Crystal record: HfNbO4 (P21/m)

This crystal was built from HfZrO4 (P21/m; itself made from ZrO2 by substitution) by replacing Zr by Nb.

We optimised the atoms and lattice with plane-wave PBEsol in VASP, keeping the symmetry.

Computing times, on virtual CPUs of a shared server
Method | k-points | One run
PBEsol (VASP) | 6×10×6 | 3.4 min on 4 CPUs
One run is the wall time to compute the 12-atom cell from scratch, at fixed geometry with those k-points, plus any analysis of its bands, orbitals and charges, which differs between methods.

The cell's proportions changed by 35% as it relaxed. The density of states is a broadened average over interpolated bands, and can be 20% or more from the value at the Fermi level itself.

{"space_group": "P21/m (No. 11)", "abc_angstrom": [5.629, 3.28, 7.432], "angles": [90, 107.94, 90], "sites": [["O", "2e", 0.1616, 0.75, 0.1053], ["O", "2e", 0.5733, 0.25, 0.1613], ["O", "2e", 0.0987, 0.25, 0.6619], ["O", "2e", 0.3261, 0.25, 0.3916], ["Nb", "2e", 0.4702, 0.25, 0.684], ["Hf", "2e", 0.9541, 0.25, 0.1897]]}

Method | Formation energy (eV/atom) | Volume per atom (Å³) | Density of states within 0.4 eV of E_F (states/eV per atom)
PBEsol | −3.080 | 10.88 | 0.35

It has no band gap in PBEsol, and the states at the Fermi level are mainly Nb d. The machine-learned potential MACE-MPA-0 has no result, as it relaxes the parent to another structure.